Trigonal AuBiPCl from first principles

AuBiPCl was derived from AuInPCl (R3m; itself made from HgTe by substitution) by replacing In by Bi.

Method
The geometry is from rVV10 (420 eV cutoff) under symmetry constraints.

Computing times, on virtual CPUs of a shared Intel Xeon (Granite Rapids) server
Method | k-points | One run
rVV10 | 11×11×11 | 2.1 min on 1 CPU
r2SCAN | 11×11×11 | 1.7 min on 1 CPU
One run is the wall time to compute the 4-atom cell from scratch, at fixed geometry with those k-points, plus any analysis of its bands, orbitals and charges, which differs between methods.

A machine-learned potential finds that this structure, once disturbed, distorts and gains at least 13 meV per atom. The density of states is a broadened average over interpolated bands, and can be 20% or more from the value at the Fermi level itself. The formation energy's elemental references include orthorhombic P. The Fermi velocity is from interpolated bands, which at times puts it 10 to 20% too low. The geometry comes from the rVV10 functional, which tends to make lattice constants too large, by up to about 3%.

Structure
The crystal is trigonal (R3m). Its primitive cell in extended XYZ format, in Å:
4
Lattice="2.0532 3.5563 0 -2.0532 3.5563 0 0 -2.3709 7.3484" pbc="T T T"
P 0 4.742 3.958
Cl 0 2.371 1.2
Bi 0 4.742 6.707
Au 0 2.371 4.669

Properties
Method | Formation energy (eV/atom) | Volume per atom (Å³) | Density of states at E_F (states/eV per atom) | Mean Fermi velocity (10⁵ m/s)
rVV10 | −0.117 | 26.83 | 0.50 | 5.6

It has no band gap in rVV10.